Relaxed structures: Hf3ZrS2Se6

In Hf3ZrS2Se6, one S atom in 8 (site 1 of 2) was replaced by N, P or Br. All runs used one cell of 48 atoms, in which the atoms and the lattice relaxed.

Hf3ZrS2Se6 (P3m1), relaxed in r2SCAN+D3(BJ):
{"group": "P3m1", "cell": {"a": 3.734, "c": 24.465}, "sites": [["Hf", "1a", 0, 0, 0.0033], ["Hf", "1a", 0, 0, 0.502], ["Hf", "1a", 0, 0, 0.7467], ["S", "1b", "1/3", "2/3", 0.0591], ["S", "1c", "2/3", "1/3", 0.6909], ["Se", "1b", "1/3", "2/3", 0.3129], ["Se", "1b", "1/3", "2/3", 0.5659], ["Se", "1b", "1/3", "2/3", 0.8115], ["Se", "1c", "2/3", "1/3", 0.1831], ["Se", "1c", "2/3", "1/3", 0.4381], ["Se", "1c", "2/3", "1/3", 0.9385], ["Zr", "1a", 0, 0, 0.248]]}

Hf3ZrS2Se6 (P3m1), relaxed in rVV10:
{"group": "P3m1", "cell": {"a": 3.775, "c": 24.414}, "sites": [["Hf", "1a", 0, 0, 0.0034], ["Hf", "1a", 0, 0, 0.5023], ["Hf", "1a", 0, 0, 0.7465], ["S", "1b", "1/3", "2/3", 0.6901], ["S", "1c", "2/3", "1/3", 0.0597], ["Se", "1b", "1/3", "2/3", 0.1816], ["Se", "1b", "1/3", "2/3", 0.437], ["Se", "1b", "1/3", "2/3", 0.937], ["Se", "1c", "2/3", "1/3", 0.314], ["Se", "1c", "2/3", "1/3", 0.5676], ["Se", "1c", "2/3", "1/3", 0.8129], ["Zr", "1a", 0, 0, 0.2478]]}

Hf3ZrS2Se6 (P3m1), relaxed in r2SCAN+rVV10:
{"group": "P3m1", "cell": {"a": 3.735, "c": 24.468}, "sites": [["Hf", "1a", 0, 0, 0.2532], ["Hf", "1a", 0, 0, 0.4978], ["Hf", "1a", 0, 0, 0.997], ["S", "1b", "1/3", "2/3", 0.309], ["S", "1c", "2/3", "1/3", 0.9411], ["Se", "1b", "1/3", "2/3", 0.0618], ["Se", "1b", "1/3", "2/3", 0.5618], ["Se", "1b", "1/3", "2/3", 0.817], ["Se", "1c", "2/3", "1/3", 0.1883], ["Se", "1c", "2/3", "1/3", 0.4339], ["Se", "1c", "2/3", "1/3", 0.687], ["Zr", "1a", 0, 0, 0.752]]}

N substituting for S (site 1 of 2) in Hf3ZrS2Se6 (P3m1), 1 in 8, relaxed in r2SCAN+D3(BJ):
{"group": "P3m1", "cell": {"a": 7.431, "c": 24.265}, "sites": [["Hf", "1b", "1/3", "2/3", 0.2552], ["Hf", "1b", "1/3", "2/3", 0.4961], ["Hf", "1b", "1/3", "2/3", 0.9989], ["Hf", "3d", 0.3042, 0.1521, 0.2566], ["Hf", "3d", 0.3334, 0.1667, 0.9984], ["Hf", "3d", 0.3334, 0.1667, 0.4967], ["N", "1a", 0, 0, 0.2843], ["S", "1c", "2/3", "1/3", 0.9416], ["S", "3d", 0.0006, 0.5003, 0.3105], ["S", "3d", 0.1669, 0.3338, 0.9418], ["Se", "1a", 0, 0, 0.0638], ["Se", "1a", 0, 0, 0.5617], ["Se", "1a", 0, 0, 0.8181], ["Se", "1c", "2/3", "1/3", 0.1923], ["Se", "1c", "2/3", "1/3", 0.4323], ["Se", "1c", "2/3", "1/3", 0.6865], ["Se", "3d", 0, 0.5, 0.8181], ["Se", "3d", 0.0007, 0.5004, 0.5614], ["Se", "3d", 0.1662, 0.3324, 0.4319], ["Se", "3d", 0.1667, 0.3333, 0.6865], ["Se", "3d", 0.1698, 0.3396, 0.1872], ["Se", "3d", 0.5005, 0.001, 0.064], ["Zr", "1b", "1/3", "2/3", 0.7524], ["Zr", "3d", 0.3333, 0.1667, 0.7524]]}

N substituting for S (site 1 of 2) in Hf3ZrS2Se6 (P3m1), 1 in 8, relaxed in rVV10:
{"group": "P3m1", "cell": {"a": 7.512, "c": 24.271}, "sites": [["Hf", "1b", "1/3", "2/3", 0.2559], ["Hf", "1b", "1/3", "2/3", 0.4957], ["Hf", "1b", "1/3", "2/3", 0.9988], ["Hf", "3d", 0.3044, 0.1522, 0.257], ["Hf", "3d", 0.3334, 0.1667, 0.9982], ["Hf", "3d", 0.3334, 0.1667, 0.4965], ["N", "1a", 0, 0, 0.285], ["S", "1c", "2/3", "1/3", 0.9407], ["S", "3d", 0.0003, 0.5002, 0.3114], ["S", "3d", 0.1669, 0.3338, 0.9408], ["Se", "1a", 0, 0, 0.065], ["Se", "1a", 0, 0, 0.5629], ["Se", "1a", 0, 0, 0.8194], ["Se", "1c", "2/3", "1/3", 0.1911], ["Se", "1c", "2/3", "1/3", 0.4309], ["Se", "1c", "2/3", "1/3", 0.6855], ["Se", "3d", 0, 0.5, 0.8194], ["Se", "3d", 0.0009, 0.5004, 0.5625], ["Se", "3d", 0.1661, 0.3323, 0.4303], ["Se", "3d", 0.1667, 0.3333, 0.6855], ["Se", "3d", 0.1699, 0.3398, 0.1862], ["Se", "3d", 0.5006, 0.0012, 0.0651], ["Zr", "1b", "1/3", "2/3", 0.7526], ["Zr", "3d", 0.3333, 0.1667, 0.7526]]}

N substituting for S (site 1 of 2) in Hf3ZrS2Se6 (P3m1), 1 in 8, relaxed in r2SCAN+rVV10:
{"group": "P3m1", "cell": {"a": 7.435, "c": 24.277}, "sites": [["Hf", "1b", "1/3", "2/3", 0.2552], ["Hf", "1b", "1/3", "2/3", 0.4958], ["Hf", "1b", "1/3", "2/3", 0.9992], ["Hf", "3d", 0.3042, 0.1521, 0.2566], ["Hf", "3d", 0.3334, 0.1667, 0.9987], ["Hf", "3d", 0.3334, 0.1667, 0.4965], ["N", "1a", 0, 0, 0.2842], ["S", "1c", "2/3", "1/3", 0.9418], ["S", "3d", 0.0005, 0.5003, 0.3104], ["S", "3d", 0.1669, 0.3338, 0.942], ["Se", "1a", 0, 0, 0.0641], ["Se", "1a", 0, 0, 0.5615], ["Se", "1a", 0, 0, 0.8182], ["Se", "1c", "2/3", "1/3", 0.1923], ["Se", "1c", "2/3", "1/3", 0.4321], ["Se", "1c", "2/3", "1/3", 0.6865], ["Se", "3d", 0, 0.5, 0.8182], ["Se", "3d", 0.0008, 0.5004, 0.5613], ["Se", "3d", 0.1662, 0.3324, 0.4316], ["Se", "3d", 0.1667, 0.3333, 0.6865], ["Se", "3d", 0.1698, 0.3396, 0.1871], ["Se", "3d", 0.5005, 0.001, 0.0643], ["Zr", "1b", "1/3", "2/3", 0.7524], ["Zr", "3d", 0.3333, 0.1667, 0.7524]]}

P substituting for S (site 1 of 2) in Hf3ZrS2Se6 (P3m1), 1 in 8, relaxed in r2SCAN+D3(BJ):
{"group": "P3m1", "cell": {"a": 7.465, "c": 24.27}, "sites": [["Hf", "1b", "1/3", "2/3", 0.254], ["Hf", "1b", "1/3", "2/3", 0.4964], ["Hf", "1b", "1/3", "2/3", 0.9976], ["Hf", "3d", 0.3288, 0.1644, 0.2543], ["Hf", "3d", 0.3333, 0.1666, 0.9975], ["Hf", "3d", 0.3333, 0.1666, 0.497], ["P", "1a", 0, 0, 0.3122], ["S", "1c", "2/3", "1/3", 0.9412], ["S", "3d", 0.0018, 0.5009, 0.3097], ["S", "3d", 0.1668, 0.3336, 0.9412], ["Se", "1a", 0, 0, 0.0627], ["Se", "1a", 0, 0, 0.5615], ["Se", "1a", 0, 0, 0.8172], ["Se", "1c", "2/3", "1/3", 0.1885], ["Se", "1c", "2/3", "1/3", 0.4328], ["Se", "1c", "2/3", "1/3", 0.6863], ["Se", "3d", 0.0007, 0.5004, 0.5613], ["Se", "3d", 0.1661, 0.3322, 0.4325], ["Se", "3d", 0.1667, 0.3334, 0.6863], ["Se", "3d", 0.1672, 0.3344, 0.1877], ["Se", "3d", 0.5, 0.0001, 0.8172], ["Se", "3d", 0.5001, 0.0002, 0.0628], ["Zr", "1b", "1/3", "2/3", 0.7518], ["Zr", "3d", "1/3", "1/6", 0.7518]]}

P substituting for S (site 1 of 2) in Hf3ZrS2Se6 (P3m1), 1 in 8, relaxed in rVV10:
{"group": "P3m1", "cell": {"a": 7.545, "c": 24.293}, "sites": [["Hf", "1b", "1/3", "2/3", 0.2539], ["Hf", "1b", "1/3", "2/3", 0.4964], ["Hf", "1b", "1/3", "2/3", 0.9973], ["Hf", "3d", 0.3279, 0.164, 0.2544], ["Hf", "3d", 0.3333, 0.1666, 0.9972], ["Hf", "3d", 0.3333, 0.1667, 0.497], ["P", "1a", 0, 0, 0.3127], ["S", "1c", "2/3", "1/3", 0.9403], ["S", "3d", 0.0018, 0.5009, 0.3102], ["S", "3d", 0.1668, 0.3336, 0.9403], ["Se", "1a", 0, 0, 0.0637], ["Se", "1a", 0, 0, 0.5629], ["Se", "1a", 0, 0, 0.8186], ["Se", "1c", "2/3", "1/3", 0.1871], ["Se", "1c", "2/3", "1/3", 0.4316], ["Se", "1c", "2/3", "1/3", 0.6854], ["Se", "3d", 0.0007, 0.5004, 0.5627], ["Se", "3d", 0.1661, 0.3321, 0.4313], ["Se", "3d", 0.1667, 0.3334, 0.6855], ["Se", "3d", 0.1673, 0.3346, 0.1862], ["Se", "3d", 0.5, 0.0001, 0.8186], ["Se", "3d", 0.5001, 0.0003, 0.0638], ["Zr", "1b", "1/3", "2/3", 0.7521], ["Zr", "3d", 0.3333, 0.1667, 0.7521]]}

P substituting for S (site 1 of 2) in Hf3ZrS2Se6 (P3m1), 1 in 8, relaxed in r2SCAN+rVV10:
{"group": "P3m1", "cell": {"a": 7.468, "c": 24.292}, "sites": [["Hf", "1b", "1/3", "2/3", 0.2539], ["Hf", "1b", "1/3", "2/3", 0.4963], ["Hf", "1b", "1/3", "2/3", 0.9979], ["Hf", "3d", 0.3288, 0.1644, 0.2542], ["Hf", "3d", 0.3333, 0.1666, 0.9977], ["Hf", "3d", 0.3333, 0.1666, 0.4968], ["P", "1a", 0, 0, 0.3121], ["S", "1c", "2/3", "1/3", 0.9414], ["S", "3d", 0.0018, 0.5009, 0.3096], ["S", "3d", 0.1668, 0.3336, 0.9414], ["Se", "1a", 0, 0, 0.0629], ["Se", "1a", 0, 0, 0.5614], ["Se", "1a", 0, 0, 0.8173], ["Se", "1c", "2/3", "1/3", 0.1884], ["Se", "1c", "2/3", "1/3", 0.4326], ["Se", "1c", "2/3", "1/3", 0.6862], ["Se", "3d", 0.0007, 0.5004, 0.5612], ["Se", "3d", 0.1661, 0.3322, 0.4323], ["Se", "3d", 0.1667, 0.3334, 0.6863], ["Se", "3d", 0.1672, 0.3344, 0.1876], ["Se", "3d", 0.5, 0.0001, 0.8173], ["Se", "3d", 0.5001, 0.0002, 0.063], ["Zr", "1b", "1/3", "2/3", 0.7518], ["Zr", "3d", 0.3333, 0.1667, 0.7518]]}

Br substituting for S (site 1 of 2) in Hf3ZrS2Se6 (P3m1), 1 in 8, spin-polarized, relaxed in r2SCAN+D3(BJ):
{"group": "P3m1", "cell": {"a": 7.464, "c": 24.567}, "sites": [["Br", "1a", 0, 0, 0.3175], ["Hf", "1b", "1/3", "2/3", 0.2516], ["Hf", "1b", "1/3", "2/3", 0.5004], ["Hf", "1b", "1/3", "2/3", 0.9958], ["Hf", "3d", 0.3332, 0.1666, 0.9959], ["Hf", "3d", 0.3336, 0.1668, 0.4997], ["Hf", "3d", 0.3476, 0.1738, 0.2494], ["S", "1c", "2/3", "1/3", 0.9405], ["S", "3d", 0.1667, 0.3333, 0.9404], ["S", "3d", 0.5012, 0.0024, 0.3074], ["Se", "1a", 0, 0, 0.0605], ["Se", "1a", 0, 0, 0.5632], ["Se", "1a", 0, 0, 0.8171], ["Se", "1c", "2/3", "1/3", 0.1832], ["Se", "1c", "2/3", "1/3", 0.4358], ["Se", "1c", "2/3", "1/3", 0.6878], ["Se", "3d", 0.0003, 0.5002, 0.0606], ["Se", "3d", 0.1651, 0.3302, 0.1878], ["Se", "3d", 0.1666, 0.3333, 0.6877], ["Se", "3d", 0.1673, 0.3346, 0.4361], ["Se", "3d", 0.5, 0, 0.8172], ["Se", "3d", 0.5003, 0.0005, 0.5635], ["Zr", "1b", "1/3", "2/3", 0.7524], ["Zr", "3d", 0.3333, 0.1667, 0.7525]]}

Br substituting for S (site 1 of 2) in Hf3ZrS2Se6 (P3m1), 1 in 8, spin-polarized, relaxed in rVV10:
{"group": "P3m1", "cell": {"a": 7.547, "c": 24.534}, "sites": [["Br", "1a", 0, 0, 0.3187], ["Hf", "1b", "1/3", "2/3", 0.252], ["Hf", "1b", "1/3", "2/3", 0.5002], ["Hf", "1b", "1/3", "2/3", 0.9957], ["Hf", "3d", 0.3332, 0.1666, 0.9959], ["Hf", "3d", 0.3336, 0.1668, 0.4992], ["Hf", "3d", 0.348, 0.174, 0.2495], ["S", "1c", "2/3", "1/3", 0.9399], ["S", "3d", 0.1667, 0.3333, 0.9398], ["S", "3d", 0.5013, 0.0025, 0.3083], ["Se", "1a", 0, 0, 0.062], ["Se", "1a", 0, 0, 0.564], ["Se", "1a", 0, 0, 0.8185], ["Se", "1c", "2/3", "1/3", 0.1817], ["Se", "1c", "2/3", "1/3", 0.4339], ["Se", "1c", "2/3", "1/3", 0.6867], ["Se", "3d", 0.0004, 0.5002, 0.0621], ["Se", "3d", 0.1651, 0.3301, 0.1866], ["Se", "3d", 0.1666, 0.3333, 0.6866], ["Se", "3d", 0.1676, 0.3352, 0.4344], ["Se", "3d", 0.5, 0, 0.8186], ["Se", "3d", 0.5004, 0.0008, 0.5644], ["Zr", "1b", "1/3", "2/3", 0.7526], ["Zr", "3d", 0.3333, 0.1667, 0.7526]]}

Br substituting for S (site 1 of 2) in Hf3ZrS2Se6 (P3m1), 1 in 8, spin-polarized, relaxed in r2SCAN+rVV10:
{"group": "P3m1", "cell": {"a": 7.466, "c": 24.584}, "sites": [["Br", "1a", 0, 0, 0.3174], ["Hf", "1b", "1/3", "2/3", 0.2516], ["Hf", "1b", "1/3", "2/3", 0.5001], ["Hf", "1b", "1/3", "2/3", 0.9961], ["Hf", "3d", 0.3332, 0.1666, 0.9962], ["Hf", "3d", 0.3336, 0.1668, 0.4994], ["Hf", "3d", 0.3476, 0.1738, 0.2494], ["S", "1c", "2/3", "1/3", 0.9408], ["S", "3d", 0.1667, 0.3333, 0.9407], ["S", "3d", 0.5012, 0.0025, 0.3074], ["Se", "1a", 0, 0, 0.0609], ["Se", "1a", 0, 0, 0.5629], ["Se", "1a", 0, 0, 0.8172], ["Se", "1c", "2/3", "1/3", 0.1831], ["Se", "1c", "2/3", "1/3", 0.4355], ["Se", "1c", "2/3", "1/3", 0.6877], ["Se", "3d", 0.0003, 0.5002, 0.0609], ["Se", "3d", 0.1651, 0.3302, 0.1878], ["Se", "3d", 0.1666, 0.3333, 0.6876], ["Se", "3d", 0.1673, 0.3347, 0.4358], ["Se", "3d", 0.5, 0, 0.8173], ["Se", "3d", 0.5003, 0.0006, 0.5632], ["Zr", "1b", "1/3", "2/3", 0.7524], ["Zr", "3d", 0.3333, "1/6", 0.7525]]}
